Relaxed structures: Zr2PdH2

Films of Zr2PdH2 with (100) faces were cut to different thicknesses. Each has the bulk's composition, and bare surfaces. The in-plane lattice was held at the bulk's, and all atoms relaxed.

Zr2PdH2 (I4/mmm), relaxed in r2SCAN:
{"group": "I4/mmm", "cell": {"a": 3.218, "c": 12.477}, "sites": [["H", "4d", 0, 0.5, 0.25], ["Pd", "2a", 0, 0, 0], ["Zr", "4e", 0, 0, 0.3574]]}

Zr2PdH2 (I4/mmm), relaxed in PBEsol:
{"group": "I4/mmm", "cell": {"a": 3.161, "c": 12.553}, "sites": [["H", "4d", 0, 0.5, 0.25], ["Pd", "2a", 0, 0, 0], ["Zr", "4e", 0, 0, 0.3571]]}

Zr2PdH2 (I4/mmm), relaxed in r2SCAN+D3(BJ)-ATM:
{"group": "I4/mmm", "cell": {"a": 3.204, "c": 12.462}, "sites": [["H", "4d", 0, 0.5, 0.25], ["Pd", "2a", 0, 0, 0], ["Zr", "4e", 0, 0, 0.3573]]}

The (100) surface of Zr2PdH2 (I4/mmm), 4.7 Å film, relaxed in r2SCAN:
15
Lattice="12.4771 0 0 0 3.2176 0 0 0 16.1612" pbc="T T F"
H 3.2 0 6.34
H 9.277 0 6.34
Pd 6.239 1.609 6.545
Zr 1.872 1.609 6.66
Zr 10.605 1.609 6.66
Pd 0 0 8.081
Zr 4.544 0 8.081
Zr 7.933 0 8.081
H 3.264 1.609 8.081
H 9.213 1.609 8.081
Zr 1.872 1.609 9.501
Zr 10.605 1.609 9.501
Pd 6.239 1.609 9.616
H 3.2 0 9.821
H 9.277 0 9.821

The (100) surface of Zr2PdH2 (I4/mmm), 4.7 Å film, relaxed in PBEsol:
15
Lattice="12.553 0 0 0 3.1613 0 0 0 16.1612" pbc="T T F"
H 3.241 0 6.373
H 9.312 0 6.373
Pd 6.277 1.581 6.55
Zr 1.878 1.581 6.663
Zr 10.675 1.581 6.663
Pd 0 0 8.081
Zr 4.579 0 8.081
Zr 7.974 0 8.081
H 3.272 1.581 8.081
H 9.281 1.581 8.081
Zr 1.878 1.581 9.498
Zr 10.675 1.581 9.498
Pd 6.277 1.581 9.611
H 3.241 0 9.788
H 9.312 0 9.788

The (100) surface of Zr2PdH2 (I4/mmm), 4.7 Å film, relaxed in r2SCAN+D3(BJ)-ATM:
15
Lattice="12.4624 0 0 0 3.2039 0 0 0 16.1612" pbc="T T F"
H 3.202 0 6.341
H 9.26 0 6.341
Pd 6.231 1.602 6.543
Zr 1.869 1.602 6.658
Zr 10.594 1.602 6.658
Pd 0 0 8.081
Zr 4.539 0 8.081
Zr 7.924 0 8.081
H 3.257 1.602 8.081
H 9.205 1.602 8.081
Zr 1.869 1.602 9.503
Zr 10.594 1.602 9.503
Pd 6.231 1.602 9.618
H 3.202 0 9.82
H 9.26 0 9.82

The (100) surface of Zr2PdH2 (I4/mmm), 6.3 Å film, relaxed in r2SCAN:
20
Lattice="12.4771 0 0 0 3.2176 0 0 0 17.7418" pbc="T T F"
H 2.786 0 6.313
H 9.691 0 6.313
Pd 6.239 1.609 6.416
Zr 1.551 1.609 6.728
Zr 10.926 1.609 6.728
Zr 4.326 0 7.767
Zr 8.151 0 7.767
H 2.985 1.609 8.119
H 9.492 1.609 8.119
Pd 0 0 8.588
Pd 6.239 1.609 9.154
H 3.253 0 9.623
H 9.224 0 9.623
Zr 1.913 1.609 9.975
Zr 10.564 1.609 9.975
Zr 4.688 0 11.014
Zr 7.789 0 11.014
Pd 0 0 11.326
H 3.452 1.609 11.429
H 9.025 1.609 11.429

The (100) surface of Zr2PdH2 (I4/mmm), 6.3 Å film, relaxed in PBEsol:
20
Lattice="12.553 0 0 0 3.1613 0 0 0 17.7418" pbc="T T F"
H 2.84 0 6.343
H 9.713 0 6.343
Pd 6.277 1.581 6.461
Zr 1.58 1.581 6.771
Zr 10.974 1.581 6.771
Zr 4.361 0 7.784
Zr 8.192 0 7.784
H 3.017 1.581 8.138
H 9.536 1.581 8.138
Pd 0 0 8.554
Pd 6.277 1.581 9.188
H 3.26 0 9.604
H 9.293 0 9.604
Zr 1.916 1.581 9.958
Zr 10.638 1.581 9.958
Zr 4.697 0 10.971
Zr 7.856 0 10.971
Pd 0 0 11.281
H 3.436 1.581 11.399
H 9.117 1.581 11.399

The (100) surface of Zr2PdH2 (I4/mmm), 6.3 Å film, relaxed in r2SCAN+D3(BJ)-ATM:
20
Lattice="12.4624 0 0 0 3.2039 0 0 0 17.7418" pbc="T T F"
H 2.789 0 6.312
H 9.673 0 6.312
Pd 6.231 1.602 6.42
Zr 1.549 1.602 6.727
Zr 10.913 1.602 6.727
Zr 4.319 0 7.768
Zr 8.143 0 7.768
H 2.979 1.602 8.121
H 9.484 1.602 8.121
Pd 0 0 8.585
Pd 6.231 1.602 9.157
H 3.253 0 9.621
H 9.21 0 9.621
Zr 1.912 1.602 9.973
Zr 10.55 1.602 9.973
Zr 4.682 0 11.015
Zr 7.78 0 11.015
Pd 0 0 11.322
H 3.442 1.602 11.43
H 9.02 1.602 11.43

The (100) surface of Zr2PdH2 (I4/mmm), 7.9 Å film, relaxed in r2SCAN:
25
Lattice="12.4771 0 0 0 3.2176 0 0 0 19.3224" pbc="T T F"
H 3.123 0 6.319
H 9.355 0 6.319
Pd 6.239 1.609 6.464
Zr 1.851 1.609 6.757
Zr 10.626 1.609 6.757
Zr 4.534 0 7.935
Zr 7.944 0 7.935
Pd 0 0 8.131
H 3.3 1.609 8.065
H 9.177 1.609 8.065
H 3.326 0 9.661
H 9.151 0 9.661
Zr 1.924 1.609 9.661
Pd 6.239 1.609 9.661
Zr 10.553 1.609 9.661
Pd 0 0 11.192
H 3.3 1.609 11.257
H 9.177 1.609 11.257
Zr 4.534 0 11.387
Zr 7.944 0 11.387
Zr 1.851 1.609 12.566
Zr 10.626 1.609 12.566
Pd 6.239 1.609 12.858
H 3.123 0 13.003
H 9.355 0 13.003

The (100) surface of Zr2PdH2 (I4/mmm), 7.9 Å film, relaxed in PBEsol:
25
Lattice="12.553 0 0 0 3.1613 0 0 0 19.3224" pbc="T T F"
H 3.16 0 6.371
H 9.393 0 6.371
Pd 6.277 1.581 6.508
Zr 1.852 1.581 6.77
Zr 10.701 1.581 6.77
Zr 4.562 0 7.964
Zr 7.992 0 7.964
H 3.3 1.581 8.085
H 9.253 1.581 8.085
Pd 0 0 8.16
H 3.336 0 9.661
H 9.217 0 9.661
Zr 1.938 1.581 9.661
Pd 6.277 1.581 9.661
Zr 10.616 1.581 9.661
Pd 0 0 11.162
H 3.3 1.581 11.238
H 9.253 1.581 11.238
Zr 4.562 0 11.359
Zr 7.992 0 11.359
Zr 1.852 1.581 12.552
Zr 10.701 1.581 12.552
Pd 6.277 1.581 12.814
H 3.16 0 12.951
H 9.393 0 12.951

The (100) surface of Zr2PdH2 (I4/mmm), 7.9 Å film, relaxed in r2SCAN+D3(BJ)-ATM:
25
Lattice="12.4624 0 0 0 3.2039 0 0 0 19.3224" pbc="T T F"
H 3.124 0 6.323
H 9.339 0 6.323
Pd 6.231 1.602 6.468
Zr 1.846 1.602 6.756
Zr 10.617 1.602 6.756
Zr 4.528 0 7.941
Zr 7.935 0 7.941
Pd 0 0 8.142
H 3.292 1.602 8.068
H 9.17 1.602 8.068
H 3.32 0 9.661
H 9.142 0 9.661
Zr 1.922 1.602 9.661
Pd 6.231 1.602 9.661
Zr 10.541 1.602 9.661
Pd 0 0 11.181
H 3.292 1.602 11.255
H 9.17 1.602 11.255
Zr 4.528 0 11.381
Zr 7.935 0 11.381
Zr 1.846 1.602 12.566
Zr 10.617 1.602 12.566
Pd 6.231 1.602 12.854
H 3.124 0 12.999
H 9.339 0 12.999

The (100) surface of Zr2PdH2 (I4/mmm), 9.5 Å film, relaxed in r2SCAN:
30
Lattice="12.4771 0 0 0 3.2176 0 0 0 20.9031" pbc="T T F"
H 3.143 0 6.321
H 9.334 0 6.321
Pd 6.239 1.609 6.474
Zr 1.841 1.609 6.625
Zr 10.637 1.609 6.625
Pd 0 0 8.004
Zr 4.531 0 7.963
Zr 7.946 0 7.963
H 3.22 1.609 8.04
H 9.257 1.609 8.04
H 3.165 0 9.616
H 9.312 0 9.616
Zr 1.816 1.609 9.652
Zr 10.661 1.609 9.652
Pd 6.239 1.609 9.795
Pd 0 0 11.108
Zr 4.422 0 11.251
Zr 8.055 0 11.251
H 3.073 1.609 11.287
H 9.404 1.609 11.287
H 3.018 0 12.863
H 9.459 0 12.863
Zr 1.708 1.609 12.94
Pd 6.239 1.609 12.899
Zr 10.769 1.609 12.94
Zr 4.398 0 14.278
Zr 8.079 0 14.278
Pd 0 0 14.43
H 3.096 1.609 14.582
H 9.381 1.609 14.582

The (100) surface of Zr2PdH2 (I4/mmm), 9.5 Å film, relaxed in PBEsol:
30
Lattice="12.553 0 0 0 3.1613 0 0 0 20.9031" pbc="T T F"
H 3.167 0 6.373
H 9.386 0 6.373
Pd 6.277 1.581 6.534
Zr 1.84 1.581 6.678
Zr 10.713 1.581 6.678
Zr 4.545 0 7.985
Zr 8.008 0 7.985
Pd 0 0 8.071
H 3.218 1.581 8.089
H 9.335 1.581 8.089
H 3.179 0 9.621
H 9.374 0 9.621
Zr 1.82 1.581 9.681
Pd 6.277 1.581 9.749
Zr 10.733 1.581 9.681
Pd 0 0 11.154
Zr 4.456 0 11.222
Zr 8.097 0 11.222
H 3.098 1.581 11.282
H 9.455 1.581 11.282
H 3.059 0 12.814
H 9.494 0 12.814
Pd 6.277 1.581 12.832
Zr 1.732 1.581 12.918
Zr 10.821 1.581 12.918
Zr 4.436 0 14.225
Zr 8.117 0 14.225
Pd 0 0 14.369
H 3.11 1.581 14.53
H 9.443 1.581 14.53

The (100) surface of Zr2PdH2 (I4/mmm), 9.5 Å film, relaxed in r2SCAN+D3(BJ)-ATM:
30
Lattice="12.4624 0 0 0 3.2039 0 0 0 20.9031" pbc="T T F"
H 3.142 0 6.324
H 9.321 0 6.324
Pd 6.231 1.602 6.475
Zr 1.834 1.602 6.627
Zr 10.628 1.602 6.627
Pd 0 0 8.022
Zr 4.526 0 7.969
Zr 7.937 0 7.969
H 3.213 1.602 8.043
H 9.249 1.602 8.043
H 3.163 0 9.617
H 9.3 0 9.617
Zr 1.816 1.602 9.655
Zr 10.646 1.602 9.655
Pd 6.231 1.602 9.795
Pd 0 0 11.108
Zr 4.415 0 11.248
Zr 8.048 0 11.248
H 3.068 1.602 11.286
H 9.394 1.602 11.286
H 3.018 0 12.86
H 9.444 0 12.86
Zr 1.706 1.602 12.935
Pd 6.231 1.602 12.881
Zr 10.757 1.602 12.935
Zr 4.397 0 14.276
Zr 8.065 0 14.276
Pd 0 0 14.428
H 3.089 1.602 14.579
H 9.373 1.602 14.579
